Relaxed structures: C16H4Cl4N4

In C16H4Cl4N4, every N atom was replaced by P, As or Bi. Each began in the structure of C16H4Cl4N4, and the atoms and the lattice relaxed within its symmetry.

C16H4Cl4P4 (P-1), relaxed in rVV10:
{"group": "P-1", "cell": {"a": 6.28, "b": 6.615, "c": 10.326, "alpha": 79.61, "beta": 76.4, "gamma": 79.22}, "sites": [["C", "2i", 0.2721, 0.9836, 0.8306], ["C", "2i", 0.2988, 0.9624, 0.3029], ["C", "2i", 0.3728, 0.1308, 0.8643], ["C", "2i", 0.3816, 0.858, 0.7302], ["C", "2i", 0.3863, 0.5661, 0.5773], ["C", "2i", 0.3886, 0.4071, 0.4921], ["C", "2i", 0.3972, 0.1138, 0.3389], ["C", "2i", 0.4088, 0.8426, 0.2029], ["Cl", "2i", 0.2276, 0.2796, 0.9887], ["Cl", "2i", 0.2739, 0.6655, 0.1601], ["H", "2i", 0.1033, 0.9648, 0.8833], ["H", "2i", 0.1315, 0.9367, 0.3551], ["P", "2i", 0.2104, 0.6814, 0.7057], ["P", "2i", 0.217, 0.2487, 0.4716]]}

C16H4Cl4As4 (P-1), relaxed in rVV10:
{"group": "P-1", "cell": {"a": 5.433, "b": 8.227, "c": 9.536, "alpha": 87.08, "beta": 89.54, "gamma": 88.39}, "sites": [["As", "2i", 0.1832, 0.6648, 0.2906], ["As", "2i", 0.2038, 0.2129, 0.5277], ["C", "2i", 0.2645, 0.9774, 0.1644], ["C", "2i", 0.3126, 0.935, 0.7016], ["C", "2i", 0.3667, 0.1279, 0.1293], ["C", "2i", 0.3705, 0.8676, 0.2662], ["C", "2i", 0.3815, 0.5601, 0.4295], ["C", "2i", 0.3919, 0.3995, 0.5102], ["C", "2i", 0.4099, 0.0887, 0.6675], ["C", "2i", 0.4223, 0.826, 0.8007], ["Cl", "2i", 0.2324, 0.2556, 0.9987], ["Cl", "2i", 0.2984, 0.6354, 0.8334], ["H", "2i", 0.0988, 0.9447, 0.1097], ["H", "2i", 0.1473, 0.8973, 0.6493]]}

C16H4Cl4Bi4 (P-1), relaxed in rVV10:
{"group": "P-1", "cell": {"a": 5.845, "b": 7.716, "c": 11.32, "alpha": 102.59, "beta": 104.37, "gamma": 97.18}, "sites": [["Bi", "2i", 0.244, 0.358, 0.6906], ["Bi", "2i", 0.2442, 0.8434, 0.5448], ["C", "2i", 0.0453, 0.4076, 0.1687], ["C", "2i", 0.05, 0.1036, 0.2607], ["C", "2i", 0.0734, 0.7639, 0.6939], ["C", "2i", 0.0756, 0.6098, 0.7405], ["C", "2i", 0.1694, 0.2755, 0.1249], ["C", "2i", 0.1723, 0.1218, 0.1712], ["C", "2i", 0.4226, 0.4507, 0.5614], ["C", "2i", 0.426, 0.6138, 0.5146], ["Cl", "2i", 0.3178, 0.3068, 0.0126], ["Cl", "2i", 0.3278, 0.9544, 0.1211], ["H", "2i", 0.0462, 0.5256, 0.13], ["H", "2i", 0.0556, 0.9818, 0.2947]]}
